Pt3STe4Se (R3)

This crystal was built from Pt3SSe5 (R3; itself made from PtSe2 by substitution) by replacing 80% of the Se by Te in an ordered pattern.

Method
Our DFT code relaxed the cell in r2SCAN+D3(BJ), with our DFT code's soft PAW datasets, plane waves to 500 eV, Gaussian smearing of 0.1 eV. A copy was also relaxed with the hybrid HSE06+D3(BJ) (our DFT code) and rVV10 (our DFT code).

Computing times, on virtual CPUs of a shared AMD EPYC server
Method | k-points | One run
r2SCAN+D3(BJ) (our DFT code) | 6×6×6 | 2.2 min on 1 CPU
rVV10 (our DFT code) | 6×6×6 | 76 s on 1 CPU
SCAN+rVV10 (VASP) | 6×6×6 | not given
HSE06+D3(BJ) (our DFT code) | 6×6×6 | 2.5 min on 8 CPUs
One run is the wall time to compute the 9-atom cell from scratch, at fixed geometry with those k-points, plus any analysis of its bands, orbitals and charges, which differs between methods.

The formation energy's elemental references include the S8 molecule. HSE06+D3(BJ) (our DFT code): In tests on layered crystals, this functional made a layer's own lattice about 1% too small, and put the layers about 3% too close. HSE06+D3(BJ) tends to make a metal's bands too wide and its moments too large, so a GGA is often nearer to measurement. The density of states is a broadened average over interpolated bands, and can be 20% or more from the value at the Fermi level itself.

Structure
Trigonal, R3 (No. 146, hexagonal axes), with a = 6.777 Å, c = 15.651 Å
S 3a (0, 0, 0.0767)
Te 9b (0.0088, 0.3364, 0.2471), 3a (0, 0, 0.7580)
Se 3a (0, 0, 0.4157)
Pt 9b (0.3233, 0.3272, 0.0027)

Stability
At 0 K, r2SCAN+D3(BJ) finds no imaginary vibration at the zone centre. Its r2SCAN+D3(BJ) energy of mixing from Pt3SSe5 and Pt3STe5 in the R3 structure is +8 meV/atom.

Properties
Property | Method and value
Formation energy (eV/atom) | r2SCAN+D3(BJ) gives −0.413, HSE06+D3(BJ) gives −0.472, rVV10 gives −0.340
Volume per atom (Å³) | r2SCAN+D3(BJ) gives 23.06, HSE06+D3(BJ) gives 21.31, rVV10 gives 24.48
Bulk modulus (GPa) | rVV10 gives 54
Density of states within 0.4 eV of E_F (states/eV per atom) | r2SCAN+D3(BJ) gives 0.32, HSE06+D3(BJ) gives 0.26, rVV10 gives 0.37
Shear modulus (GPa) | rVV10 gives 29

It has no band gap in r2SCAN+D3(BJ), and the states at the Fermi level are mainly Te p and Pt d. It has none in HSE06+D3(BJ) either.